Crystal record: Zr5Ga3 (I4/mcm)

The starting structure is a calculated one from the Alexandria database (agm003290967).

How was it computed?
Structure relaxed by r2SCAN in our DFT code. Also run on that structure: the hybrid HSE06 (our DFT code). Relaxed separately: PBEsol (our DFT code) and the machine-learned potential PET-OMAD-S.

Computing times, on virtual CPUs of a shared AMD EPYC server
Method | k-points | One run
r2SCAN (our DFT code) | 7×7×7 | 81 s on 2 CPUs
r2SCAN (VASP) | 7×7×7 | not given
PBEsol (our DFT code) | 7×7×7 | 85 s on 1 CPU
r2SCAN (our DFT code, second run) | 7×7×7 | 76 s on 1 CPU
HSE06 (our DFT code) | 7×7×7 | 88 s on 16 CPUs
PET-OMAD-S | n/a | under 1 s on 1 CPU
One run is the wall time to compute the 16-atom cell from scratch, at fixed geometry with those k-points, plus any analysis of its bands, orbitals and charges, which differs between methods.

HSE06 tends to make a metal's bands too wide and its moments too large, so a GGA is often nearer to measurement. The density of states is a broadened average over interpolated bands, and can be 20% or more from the value at the Fermi level itself.

Where are the atoms?
Tetragonal, I4/mcm (No. 140), with a = 10.881 Å, c = 5.396 Å
Ga 4a (0, 0, 1/4), 8h (0.3377, 0.1623, 0)
Zr 4b (0, 1/2, 1/4), 16k (0.0801, 0.2171, 0)

What is known of its stability?
At 0 K, PBEsol finds no imaginary vibration at the zone centre.

What does the calculation predict?
Formation energy (eV/atom): r2SCAN gives −0.580, PBEsol gives −0.557, PET-OMAD-S gives −0.553
Volume per atom (Å³): r2SCAN gives 19.97, PBEsol gives 19.35, PET-OMAD-S gives 19.34
Bulk modulus (GPa): PBEsol gives 118, PET-OMAD-S gives 103
Density of states within 0.4 eV of E_F (states/eV per atom): r2SCAN gives 0.97, HSE06 gives 0.80, PBEsol gives 1.04
Shear modulus (GPa): PBEsol gives 53, PET-OMAD-S gives 40
Debye temperature from elasticity (K): PBEsol gives 339, PET-OMAD-S gives 296
Highest phonon at Γ (cm⁻¹): PBEsol gives 236, PET-OMAD-S gives 237

It has no band gap in r2SCAN, and the states at the Fermi level are mainly Zr d. It has none in HSE06 either.